Relaxed structures: K4H4TeS3

In K4H4TeS3, every K atom was replaced by Na, Rb or Cs. Each began in the structure of K4H4TeS3, and the atoms and the lattice relaxed within its symmetry.

Na4H4TeS3 (P1), unstable to distortion according to a learned potential, relaxed in r2SCAN:
12
Lattice="-2.7209 4.2238 0.4796 -2.6865 -3.5543 5.4387 4.4614 0.2608 5.0285" pbc="T T T"
Na -2.953 1.677 3.205
S -2.928 -0.838 4.572
S -0.934 3.301 4.619
H 1.337 2.016 4.881
H -0.872 -2.068 5.117
Na -0.415 0.509 5.329
H 1.766 1.743 5.436
Na 1.647 4.331 5.557
H -3.064 1.679 5.838
S 2.008 -1.017 6.268
Te -2.855 -0.943 7.07
Na -0.065 -2.208 7.896

Cs4H4TeS3 (started in Cm), relaxed in r2SCAN:
12
Lattice="-2.8513 4.8413 -0.0729 -2.7219 -4.7726 5.9721 6.1979 0.4874 6.4714" pbc="T T T"
Cs -3.274 1.441 2.893
S -2.699 -1.447 5.034
S 0.548 3.726 5.092
Cs 0.307 0.334 5.74
H -2.71 1.383 6.024
H -0.236 -2.809 6.087
H 3.098 1.546 6.31
H 2.721 2.195 6.301
Cs 6.061 0.472 6.523
S 3.142 -1.235 7.274
Te -2.709 -1.416 7.516
Cs 0.594 -2.706 9.245

Rb4H4TeS3 (P1), held on the lattice of K4H4TeS3, relaxed in PBEsol:
12
Lattice="-2.7993 4.5408 0.2187 -2.7594 -4.1737 5.6648 5.0382 0.2193 5.4077" pbc="T T T"
Rb -3.087 1.632 3.013
S -0.597 3.382 4.587
S -2.895 -1.204 4.699
H 1.687 2.073 5.379
Rb -0.285 0.367 5.458
Rb 2.179 4.639 5.509
H -0.646 -2.525 5.587
H 2.309 1.657 5.565
H -3.036 1.36 5.84
S 2.355 -1.181 6.498
Te -2.858 -1.282 7.176
Rb 0.045 -2.599 8.378

Rb4H4TeS3 (P1), held on the lattice of K4H4TeS3, relaxed in r2SCAN:
12
Lattice="-2.8251 4.5917 0.1961 -2.7477 -4.2337 5.8289 5.1167 0.2052 5.6003" pbc="T T T"
Rb -3.105 1.643 3.083
S -2.904 -1.233 4.816
S -0.536 3.357 4.777
Rb -0.241 0.328 5.635
H 1.783 2.043 5.56
H -0.604 -2.54 5.744
Rb 2.211 4.681 5.651
H 2.392 1.661 5.767
H -2.982 1.452 5.979
S 2.393 -1.235 6.712
Te -2.885 -1.291 7.287
Rb 0.019 -2.653 8.66
